MnNiV4O12 (C2)

The starting structure is Materials Project mp-850419.

VASP relaxed the atoms and the lattice in PBE+U, with PBE PAW potentials (O, V_pv, Mn_pv, Ni_pv), a 520 eV cutoff, Gaussian smearing of 0.05 eV, U = 3.25 eV on V d, U = 3.9 eV on Mn d, U = 6.2 eV on Ni d and 4×4×4 k-points along the computed cell's own vectors. r2SCAN was run once at that geometry, with no U, from the same starting spins. The spins are collinear and spin–orbit coupling is left out, so no moment has an orbital part. An atom's moment is the part within a sphere round it, so the atoms' moments needn't add up to the cell's. In a test, such moments on V to Ni lay typically 0.2 to 0.4 μB from measured ordered moments. In a test, a search of spin orders like the one below ended with antiparallel spins for three in four known antiferromagnets, and with parallel ones for seven in eight ferromagnets.

Computing times, on virtual CPUs of a shared Intel Xeon server
Method | k-points | Work | Runs | Total CPU time
PBE+U (VASP) | 4×4×4 | 1 cell of 18 atoms, relaxed | 6 | 3.7 h
r2SCAN (VASP) | 4×4×4 | 1 cell of 18 atoms, fixed geometry | 1 | 94 min
A total includes any relaxation, mostly from another method's geometry, and further runs for band edges, spin states, other properties or references, whose cells and meshes can differ.

The PBE+U formation energy is against the pure elements, each relaxed by the same method but with no U on V, Mn or Ni. It includes the fitted corrections of Wang et al. (2021) that the Materials Project uses: −0.687 eV for each O, −1.700 eV for each V, −1.668 eV for each Mn and −2.541 eV for each Ni. In a test on known compounds, such values lay typically 0.05 eV per atom from measured enthalpies, and over 0.18 in one case of ten. It doesn't show whether the crystal is stable against other compounds.

The crystal is monoclinic (C2). Its 18-atom cell in extended XYZ format, in Å:
18
Lattice="5.1062 -4.5958 0.0016 5.1062 4.5958 0.0016 -2.1138 0 5.5229" pbc="T T T"
O 0.384 0.703 2.074
O 2.463 2.411 2.866
O -0.692 -0.716 4.969
O 3.072 -0.074 1.672
O 5.636 2.411 2.66
O 1.953 0.093 4.411
O 5.027 -0.074 3.854
O 3.585 -2.41 0.148
O 6.146 0.093 1.115
O 7.715 0.703 3.452
O 4.514 -2.41 5.378
O 8.79 -0.716 0.557
V 1.958 0.817 2.764
V 3.033 -0.827 0.04
V 6.141 0.817 2.762
V 5.066 -0.827 5.486
Mn 4.049 3.802 2.763
Ni 5.106 -3.797 0.002

Spin moments in μB, in the same order of atoms:
PBE+U: 0.00 −0.02 0.00 −0.01 −0.02 −0.01 −0.01 0.00 −0.01 0.00 0.00 0.00 0.15 0.10 0.15 0.10 4.56 1.80
r2SCAN: 0.01 −0.01 0.01 0.00 −0.01 0.00 0.00 0.02 0.00 0.01 0.02 0.01 0.17 0.12 0.17 0.12 4.43 1.68

Net spin moment of the 18-atom cell: PBE+U gives 7.00 μB, r2SCAN gives 6.99 μB
Formation energy: PBE+U gives −2.220 eV/atom
Volume: PBE+U gives 14.40 Å³ per atom

In PBE+U the state given has parallel spins, and a gap at the computed k-points. Its spins started with sizes of 3 μB on V, 5 μB on Mn and 3 μB on Ni. The crystal was first relaxed from a start with parallel spins, and one other pattern of signs was then tried at that geometry. The first state is the one given. The other had antiparallel spins that don't cancel, with a net moment of 3.00 μB for this cell, and lay 3 meV per atom of Mn or Ni above it. So small a difference leaves the true order open. The relaxation kept the symmetry of the atoms and their starting spins. Any distortions of under 0.02 Å were then averaged out.